Crystal record: Ag12CuIn3 (P4/mmm)

The starting structure is a calculated one from the Alexandria database (agm005892262).

Method
VASP relaxed the cell in r2SCAN, with PBE PAW potentials (Cu, Ag, In_d), a 500 eV cutoff, Gaussian smearing of 0.1 eV. A copy was also relaxed with PBEsol (VASP) and the machine-learned potential PET-OMAD-S.

Computing times, on virtual CPUs of a shared Intel Xeon server
Method | k-points | One run
r2SCAN (VASP) | 8×8×2 | not given
r2SCAN (GPAW) | 8×8×2 | 6.3 min on 8 CPUs
PBEsol (VASP) | 8×8×2 | not given
PET-OMAD-S | n/a | under 1 s on 1 CPU
One run is the wall time to compute the 16-atom cell from scratch, at fixed geometry with those k-points, plus any analysis of its bands, orbitals and charges, which differs between methods.

The density of states is a broadened average over interpolated bands, and can be 20% or more from the value at the Fermi level itself.

Structure
The crystal is tetragonal (P4/mmm). Its primitive cell in POSCAR format:
Ag12CuIn3
1.0
2.9351 0 2.9351
2.9351 0 -2.9351
0 16.4876 0
Cu Ag In
1 12 3
Direct
0 0 0
0.5 0.5 0
0.5 0.5 0.5
0.5 0.5 0.2425
0.5 0.5 0.7575
0 0.5 0.1143
0 0.5 0.8857
0.5 0 0.1143
0.5 0 0.8857
0 0.5 0.3711
0 0.5 0.6289
0.5 0 0.3711
0.5 0 0.6289
0 0 0.5
0 0 0.2416
0 0 0.7584

Properties
Property | Method and value
Formation energy (eV/atom) | r2SCAN gives −0.010, PBEsol gives −0.027, PET-OMAD-S gives −0.017
Volume per atom (Å³) | r2SCAN gives 17.75, PBEsol gives 17.14, PET-OMAD-S gives 17.12
Bulk modulus (GPa) | PET-OMAD-S gives 102
Density of states within 0.4 eV of E_F (states/eV per atom) | r2SCAN gives 0.29, PBEsol gives 0.29

It has no band gap in r2SCAN.

Stability
At 0 K, PET-OMAD-S finds no imaginary vibration in a supercell of 64 atoms.